Relaxed structures: Ba2LaTaO6

In Ba2LaTaO6, every Ba atom was replaced by Ca or Sr. Each began in the structure of Ba2LaTaO6, and the atoms and the lattice relaxed within its symmetry.

Ba2LaTaO6 (C2/m), relaxed in AM05 (SIESTA):
{"group": "C2/m", "cell": {"a": 10.497, "b": 6.07, "c": 6.157, "beta": 125.04}, "sites": [["Ba", "4i", 0.2474, 0, 0.7397], ["La", "2a", 0, 0, 0], ["O", "4i", 0.2264, 0.5, 0.7986], ["O", "8j", 0.0405, 0.2682, 0.3154], ["Ta", "2d", 0, 0.5, 0.5]]}

Ca2LaTaO6 (C2/m), relaxed in HSE06 (our DFT code):
{"group": "C2/m", "cell": {"a": 9.956, "b": 5.907, "c": 5.784, "beta": 122.99}, "sites": [["Ca", "4i", 0.2475, 0, 0.7102], ["La", "2a", 0, 0, 0], ["O", "4i", 0.2164, 0.5, 0.8557], ["O", "8j", 0.0784, 0.2653, 0.3546], ["Ta", "2d", 0, 0.5, 0.5]]}

Ca2LaTaO6 (C2/m), relaxed in PBEsol (our DFT code):
{"group": "C2/m", "cell": {"a": 9.893, "b": 5.87, "c": 5.771, "beta": 122.9}, "sites": [["Ca", "4i", 0.2471, 0, 0.7096], ["La", "2a", 0, 0, 0], ["O", "4i", 0.2171, 0.5, 0.858], ["O", "8j", 0.0801, 0.264, 0.3557], ["Ta", "2d", 0, 0.5, 0.5]]}

Ca2LaTaO6 (C2/m), relaxed in AM05 (SIESTA):
{"group": "C2/m", "cell": {"a": 9.925, "b": 5.869, "c": 5.805, "beta": 122.83}, "sites": [["Ca", "4i", 0.2463, 0, 0.7095], ["La", "2a", 0, 0, 0], ["O", "4i", 0.2163, 0.5, 0.8552], ["O", "8j", 0.0799, 0.2639, 0.3561], ["Ta", "2d", 0, 0.5, 0.5]]}

Sr2LaTaO6 (C2/m), unstable to distortion according to a learned potential, relaxed in AM05 (SIESTA):
{"group": "C2/m", "cell": {"a": 10.176, "b": 5.95, "c": 6.013, "beta": 123.93}, "sites": [["La", "2a", 0, 0, 0], ["O", "4i", 0.2222, 0.5, 0.8289], ["O", "8j", 0.0626, 0.2655, 0.3385], ["Sr", "4i", 0.2449, 0, 0.7231], ["Ta", "2d", 0, 0.5, 0.5]]}

Sr2LaTaO6 (C2/m), held on the lattice of Ba2LaTaO6, relaxed in HSE06 (our DFT code):
{"group": "C2/m", "cell": {"a": 10.508, "b": 6.088, "c": 6.149, "beta": 125.08}, "sites": [["La", "2a", 0, 0, 0], ["O", "4i", 0.2222, 0.5, 0.8247], ["O", "8j", 0.0579, 0.2682, 0.3357], ["Sr", "4i", 0.2462, 0, 0.7238], ["Ta", "2d", 0, 0.5, 0.5]]}

Sr2LaTaO6 (C2/m), held on the lattice of Ba2LaTaO6, relaxed in PBEsol (our DFT code):
{"group": "C2/m", "cell": {"a": 10.441, "b": 6.046, "c": 6.132, "beta": 125.05}, "sites": [["La", "2a", 0, 0, 0], ["O", "4i", 0.223, 0.5, 0.8282], ["O", "8j", 0.0599, 0.2669, 0.3372], ["Sr", "4i", 0.2461, 0, 0.7229], ["Ta", "2d", 0, 0.5, 0.5]]}

Sr2LaTaO6 (C2/m), held on the lattice of Ba2LaTaO6, relaxed in r2SCAN (our DFT code):
{"group": "C2/m", "cell": {"a": 10.533, "b": 6.094, "c": 6.169, "beta": 125.15}, "sites": [["La", "2a", 0, 0, 0], ["O", "4i", 0.2223, 0.5, 0.8253], ["O", "8j", 0.0582, 0.2681, 0.3363], ["Sr", "4i", 0.2463, 0, 0.7246], ["Ta", "2d", 0, 0.5, 0.5]]}

Sr2LaTaO6 (C2/m), held on the lattice of Ba2LaTaO6, relaxed in AM05 (SIESTA):
{"group": "C2/m", "cell": {"a": 10.497, "b": 6.069, "c": 6.157, "beta": 125.05}, "sites": [["La", "2a", 0, 0, 0], ["O", "4i", 0.2226, 0.5, 0.8247], ["O", "8j", 0.0584, 0.2675, 0.336], ["Sr", "4i", 0.246, 0, 0.7231], ["Ta", "2d", 0, 0.5, 0.5]]}
